Relaxed structures: Cu

In pure Cu, one Cu atom in 27 was replaced by Al, Zn or Ag. All runs used one cell of 27 atoms, in which the atoms and the lattice relaxed.

Al substituting for Cu in Cu (Fm-3m), 1 in 27, relaxed in r2SCAN (VASP):
{"group": "Fm-3m", "cell": {"a": 10.77}, "sites": [["Al", "4a", 0, 0, 0], ["Cu", "24e", 0, 0, 0.3338], ["Cu", "32f", 0.1668, 0.1668, 0.3332], ["Cu", "48h", 0, 0.1673, 0.1673]]}

Zn substituting for Cu in Cu (Fm-3m), 1 in 27, relaxed in r2SCAN (VASP):
{"group": "Fm-3m", "cell": {"a": 10.759}, "sites": [["Cu", "24e", 0, 0, 0.3336], ["Cu", "32f", 0.1667, 0.1667, 0.3333], ["Cu", "48h", 0, 0.1674, 0.1674], ["Zn", "4a", 0, 0, 0]]}

Ag substituting for Cu in Cu (Fm-3m), 1 in 27, relaxed in r2SCAN (VASP):
{"group": "Fm-3m", "cell": {"a": 10.808}, "sites": [["Ag", "4a", 0, 0, 0], ["Cu", "24e", 0, 0, 0.3333], ["Cu", "32f", 0.1666, 0.1666, 0.3334], ["Cu", "48h", 0, 0.1695, 0.1695]]}
